Relaxed structures: Na5BiO5

In Na5BiO5, every Na atom was replaced by Li or K. Each began in the structure of Na5BiO5, and the atoms and the lattice relaxed within its symmetry.

Li5BiO5 (C2/m), unstable to distortion according to a learned potential, relaxed in r2SCAN (VASP):
{"group": "C2/m", "cell": {"a": 9.8, "b": 4.2, "c": 5.943, "beta": 109.25}, "sites": [["Bi", "2c", 0, 0, 0.5], ["Li", "2a", 0, 0, 0], ["Li", "4i", 0.1884, 0.5, 0.3605], ["Li", "4i", 0.2107, 0.5, 0.8443], ["O", "2d", 0, 0.5, 0.5], ["O", "4i", 0.1503, 0, 0.3213], ["O", "4i", 0.164, 0, 0.8271]]}

Li5BiO5 (C2/m), unstable to distortion according to a learned potential, relaxed in PBEsol (VASP):
{"group": "C2/m", "cell": {"a": 9.822, "b": 4.212, "c": 5.95, "beta": 109.45}, "sites": [["Bi", "2c", 0, 0, 0.5], ["Li", "2a", 0, 0, 0], ["Li", "4i", 0.1881, 0.5, 0.3598], ["Li", "4i", 0.21, 0.5, 0.842], ["O", "2d", 0, 0.5, 0.5], ["O", "4i", 0.1498, 0, 0.3206], ["O", "4i", 0.1649, 0, 0.8274]]}

K5BiO5 (C2/m), unstable to distortion according to a learned potential, relaxed in PBEsol (VASP):
{"group": "C2/m", "cell": {"a": 12.138, "b": 4.997, "c": 7.234, "beta": 109.64}, "sites": [["Bi", "2c", 0, 0, 0.5], ["K", "2a", 0, 0, 0], ["K", "4i", 0.1709, 0.5, 0.3434], ["K", "4i", 0.193, 0.5, 0.8056], ["O", "2d", 0, 0.5, 0.5], ["O", "4i", 0.1285, 0, 0.3636], ["O", "4i", 0.1341, 0, 0.7815]]}
